Computed properties of Zn2Ga3Al3 (Immm)

The starting structure is a calculated one from the Alexandria database (agm003332057).

Method
Our DFT code relaxed the cell in r2SCAN, with our DFT code's soft PAW datasets, plane waves to 500 eV, Gaussian smearing of 0.1 eV. A copy was also relaxed with PBEsol (our DFT code) and the machine-learned potential SevenNet-0.

Computing times, on virtual CPUs of a shared AMD EPYC server
Method | k-points | One run
r2SCAN (our DFT code) | 9×9×9 | 70 s on 1 CPU
r2SCAN (GPAW) | 9×9×9 | not given
PBEsol (our DFT code) | 9×9×9 | 42 s on 1 CPU
r2SCAN (our DFT code, second run) | 9×9×9 | 50 s on 1 CPU
HSE06 (our DFT code) | 9×9×9 | 43 s on 12 CPUs
SevenNet-0 | n/a | under 1 s on 1 CPU
One run is the wall time to compute the 8-atom cell from scratch, at fixed geometry with those k-points, plus any analysis of its bands, orbitals and charges, which differs between methods.

The density of states is a broadened average over interpolated bands, and can be 20% or more from the value at the Fermi level itself.

Structure
The crystal is orthorhombic (Immm). Its primitive cell in extended XYZ format, in Å:
8
Lattice="0 3.9433 0 -0.899 0 3.8355 8.4883 -1.9716 -0.0335" pbc="T T T"
Al -0.45 1.972 1.918
Al 5.524 0 3.318
Al 2.065 1.972 0.484
Zn 3.999 0 0.937
Zn 3.591 1.972 2.865
Ga 0 0 0
Ga 1.627 0 2.405
Ga 5.962 1.972 1.397

Properties
Property | r2SCAN | PBEsol | SevenNet-0
Formation energy (eV/atom) | 0.084 | 0.029 | 0.035
Volume per atom (Å³) | 16.03 | 16.09 | 16.91
Bulk modulus (GPa) | n/a | 72 | n/a
Density of states at E_F (states/eV per atom) | 0.31 | 0.33 | n/a
Highest phonon at Γ (cm⁻¹) | n/a | 249 | 174

It has no band gap in r2SCAN. It has none in HSE06 either. With 12×12×12 k-points in place of 9×9×9, r2SCAN gives a density of states at E_F of 0.34 states/eV per atom.

Stability
At 0 K, SevenNet-0 finds almost no stiffness against one strain. In r2SCAN it is unstable against its elements.